Relaxed structures: Nb2P5

Biaxial strain was applied to Nb2P5 in the (001) plane. Positive strain is tensile. The atoms and the rest of the lattice relaxed, so that the only stress is the imposed one.

Nb2P5 (Pnma), relaxed in PBE (GPAW):
{"group": "Pnma", "cell": {"a": 16.822, "b": 3.357, "c": 7.934}, "sites": [["Nb", "4c", 0.0954, 0.25, 0.1644], ["Nb", "4c", 0.2262, 0.75, 0.673], ["P", "4c", 0.0216, 0.25, 0.8806], ["P", "4c", 0.0406, 0.25, 0.4612], ["P", "4c", 0.116, 0.25, 0.6844], ["P", "4c", 0.1846, 0.75, 0.9949], ["P", "4c", 0.1856, 0.75, 0.3481]]}

Nb2P5 (Pnma), -1% biaxial strain in the (001) plane, relaxed in PBE (GPAW):
{"group": "Pnma", "cell": {"a": 16.653, "b": 3.323, "c": 7.975}, "sites": [["Nb", "4c", 0.0951, 0.25, 0.1647], ["Nb", "4c", 0.226, 0.75, 0.6733], ["P", "4c", 0.0219, 0.25, 0.8811], ["P", "4c", 0.0409, 0.25, 0.4608], ["P", "4c", 0.1155, 0.25, 0.6845], ["P", "4c", 0.1848, 0.75, 0.9942], ["P", "4c", 0.1858, 0.75, 0.3496]]}

Nb2P5 (Pnma), -0.5% biaxial strain in the (001) plane, relaxed in PBE (GPAW):
{"group": "Pnma", "cell": {"a": 16.738, "b": 3.34, "c": 7.954}, "sites": [["Nb", "4c", 0.0952, 0.25, 0.1645], ["Nb", "4c", 0.2261, 0.75, 0.6731], ["P", "4c", 0.0218, 0.25, 0.8808], ["P", "4c", 0.0407, 0.25, 0.4611], ["P", "4c", 0.1157, 0.25, 0.6845], ["P", "4c", 0.1847, 0.75, 0.9944], ["P", "4c", 0.1857, 0.75, 0.3487]]}

Nb2P5 (Pnma), +0.5% biaxial strain in the (001) plane, relaxed in PBE (GPAW):
{"group": "Pnma", "cell": {"a": 16.906, "b": 3.374, "c": 7.915}, "sites": [["Nb", "4c", 0.0955, 0.25, 0.1644], ["Nb", "4c", 0.2264, 0.75, 0.673], ["P", "4c", 0.0216, 0.25, 0.8804], ["P", "4c", 0.0404, 0.25, 0.4614], ["P", "4c", 0.1162, 0.25, 0.6843], ["P", "4c", 0.1845, 0.75, 0.9955], ["P", "4c", 0.1855, 0.75, 0.3475]]}

Nb2P5 (Pnma), +1% biaxial strain in the (001) plane, relaxed in PBE (GPAW):
{"group": "Pnma", "cell": {"a": 16.99, "b": 3.391, "c": 7.897}, "sites": [["Nb", "4c", 0.0956, 0.25, 0.1643], ["Nb", "4c", 0.2265, 0.75, 0.6729], ["P", "4c", 0.0215, 0.25, 0.8802], ["P", "4c", 0.0403, 0.25, 0.4615], ["P", "4c", 0.1165, 0.25, 0.6842], ["P", "4c", 0.1845, 0.75, 0.996], ["P", "4c", 0.1854, 0.75, 0.3468]]}

Nb2P5 (Pnma), +1% biaxial strain in the (001) plane, other dimensions held, relaxed in PBE (GPAW):
{"group": "Pnma", "cell": {"a": 16.99, "b": 3.391, "c": 7.934}, "sites": [["Nb", "4c", 0.0956, 0.25, 0.1643], ["Nb", "4c", 0.2264, 0.75, 0.673], ["P", "4c", 0.0216, 0.25, 0.8804], ["P", "4c", 0.0404, 0.25, 0.4616], ["P", "4c", 0.1163, 0.25, 0.6842], ["P", "4c", 0.1847, 0.75, 0.9964], ["P", "4c", 0.1857, 0.75, 0.3468]]}
